Relaxed structures: Na2FeZnAs2

One point defect at a time was put into Na2FeZnAs2: Fe vacancy; Fe-on-As antisite. The perfect cell has 24 atoms. Its lattice was held, and the atoms relaxed.

Na2FeZnAs2 (P-4m2), spin-polarized, not the ground state, relaxed in PBEsol (VASP):
{"group": "P-4m2", "cell": {"a": 3.975, "c": 7.151}, "sites": [["As", "2g", 0, 0.5, 0.2114], ["Fe", "1b", 0.5, 0.5, 0], ["Na", "2g", 0, 0.5, 0.6464], ["Zn", "1a", 0, 0, 0]]}

A neutral Fe vacancy in Na2FeZnAs2 (P-4m2), 24-atom cell, spin-polarized, not the ground state, relaxed in PBEsol (VASP):
{"group": "I-4m2", "cell": {"a": 7.95, "c": 14.302}, "sites": [["As", "8i", 0, 0.2504, 0.3975], ["As", "8i", 0, 0.2596, 0.8923], ["Fe", "2b", 0, 0, 0.5], ["Fe", "4f", 0, 0.5, 0.5034], ["Na", "8i", 0, 0.2439, 0.1733], ["Na", "8i", 0, 0.2495, 0.6783], ["Zn", "8g", 0.2421, 0.2421, 0]]}

A neutral Fe-on-As antisite in Na2FeZnAs2 (P-4m2), 24-atom cell, spin-polarized, not the ground state, relaxed in PBEsol (VASP):
24
Lattice="0 7.9496 0 -7.9496 0 0 3.9748 3.9748 7.1508" pbc="T T T"
Fe -6.074 1.987 0.025
Fe -1.876 1.987 0.025
Fe -5.981 5.962 0.018
Fe -1.969 5.962 0.018
Fe 0 1.987 1.334
As -3.975 1.987 1.508
As -3.975 5.962 1.496
As 0 5.962 1.532
Na -5.957 3.963 2.532
Na -1.992 3.963 2.532
Na -5.957 7.961 2.532
Na -1.992 7.961 2.532
Na 0 5.962 4.646
Na -3.975 9.937 4.607
Na -3.975 5.962 4.651
Na 0 9.937 4.676
As -1.984 3.965 5.641
As 1.984 3.965 5.641
As -1.984 7.959 5.641
As 1.984 7.959 5.641
Zn 0 3.99 7.143
Zn 0 7.934 7.143
Zn -3.975 7.959 7.148
Zn -3.975 11.915 7.148
